Computed properties of HfGeSi2O8 (Pmm2)

This crystal was built from GeSiO4 (I41md; itself made from SiO2 by substitution) by making a 2 + 2 superlattice of Ge and Hf (001) planes.

VASP relaxed the cell in PBEsol, with PBE PAW potentials (O, Si, Ge_d, Hf_pv), a 520 eV cutoff, Gaussian smearing of 0.02 eV. That geometry also served for the hybrid HSE06@PBE (GPAW). A copy was also relaxed with the machine-learned potential MACE-MPA-0.

Computing times, on virtual CPUs of a shared server
Method | k-points | One run
PBEsol (VASP) | 4×4×4 | not given
mBJ (VASP) | 4×4×4 | not given
HSE06@PBE (GPAW) | 2×2×2 | 5.1 min on 4 CPUs
MACE-MPA-0 | n/a | 1 s on 1 CPU
One run is the wall time to compute the 24-atom cell from scratch, at fixed geometry with those k-points, plus any analysis of its bands, orbitals and charges, which differs between methods.

data_HfGeSi2O8
_symmetry_space_group_name_H-M 'Pmm2'
_symmetry_Int_Tables_number 25
_cell_length_a 6.247
_cell_length_b 6.256
_cell_length_c 5.777
_cell_angle_alpha 90
_cell_angle_beta 90
_cell_angle_gamma 90
loop_
_atom_site_label
_atom_site_fract_x
_atom_site_fract_y
_atom_site_fract_z
O1 0.194 0 0.4871
O2 0.314 0.5 0.9644
O3 0 0.3014 0.2842
O4 0.5 0.1905 0.7581
O5 0.19 0 0.0124
O6 0.2996 0.5 0.5279
O7 0.5 0.1811 0.2294
O8 0 0.2996 0.7281
Si1 0 0 0.2581
Si2 0.5 0.5 0.7479
Si3 0.5 0 0.9954
Si4 0 0.5 0.5136
Hf1 0 0.5 0.0054
Ge1 0.5 0 0.4974
Hf2 0.5 0.5 0.2531
Ge2 0 0 0.7462

At 0 K, MACE-MPA-0 finds no imaginary vibration at the zone centre.

Band gap (eV): PBEsol gives 2.78, HSE06@PBE gives 4.72
Formation energy (eV/atom): PBEsol gives −2.633, MACE-MPA-0 gives −2.647
Volume per atom (Å³): PBEsol gives 9.41, MACE-MPA-0 gives 9.56
Bulk modulus (GPa): MACE-MPA-0 gives 234

In PBEsol the gap is direct in this ordered cell; the valence edge is mainly O p; the conduction edge is mainly Ge s and O s.